Computed properties of TaNbW2Si8 (P-1)

TaNbW2Si8 was built from TaWSi4 (C2/m; itself made from WSi2 by substitution) by replacing 50% of the Ta by Nb in an ordered pattern.

Our DFT code relaxed the cell in r2SCAN, with our DFT code's soft PAW datasets, plane waves to 500 eV, Gaussian smearing of 0.1 eV. A copy was also relaxed with PBEsol (our DFT code) and the machine-learned potential PET-MAD-S 1.6.

Computing times, on virtual CPUs of a shared Intel Xeon (Granite Rapids) server
Method | k-points | One run
r2SCAN (our DFT code) | 7×5×5 | 2.8 min on 1 CPU
PBEsol (our DFT code) | 7×5×5 | 1.7 min on 1 CPU
LAK (VASP) | 7×5×5 | not given
PET-MAD-S 1.6 | n/a | under 1 s on 1 CPU
One run is the wall time to compute the 12-atom cell from scratch, at fixed geometry with those k-points, plus any analysis of its bands, orbitals and charges, which differs between methods.

The density of states is a broadened average over interpolated bands, and can be 20% or more from the value at the Fermi level itself.

The crystal is triclinic (P-1). Its primitive cell in extended XYZ format, in Å:
12
Lattice="-4.3026 1.6196 -0.0209 -0.0001 6.478 0.0012 -1.8346 -1.6206 -6.0229" pbc="T T T"
Si -2.469 6.477 -0.993
Si -2.468 3.24 -0.994
Si -0.617 4.857 -1.976
Si -0.62 1.62 -1.978
Si -5.518 1.618 -4.065
Si -5.52 4.859 -4.066
Si -3.669 -0.002 -5.049
Si -3.669 3.239 -5.049
Nb -3.069 4.858 -3.021
Ta -3.069 1.619 -3.022
W -4.302 1.62 -0.022
W -1.835 1.618 -6.021

Formation energy (eV/atom): r2SCAN gives −0.361, PBEsol gives −0.500, PET-MAD-S 1.6 gives −0.362
Volume per atom (Å³): r2SCAN gives 13.97, PBEsol gives 13.88, PET-MAD-S 1.6 gives 13.86
Bulk modulus (GPa): r2SCAN gives 208, PBEsol gives 209, PET-MAD-S 1.6 gives 173
Density of states within 0.4 eV of E_F (states/eV per atom): r2SCAN gives 0.23, PBEsol gives 0.25

It has no band gap in r2SCAN, and the states at the Fermi level are mainly W d, Nb d and Ta d.

At 0 K, PBEsol finds no imaginary vibration at the zone centre.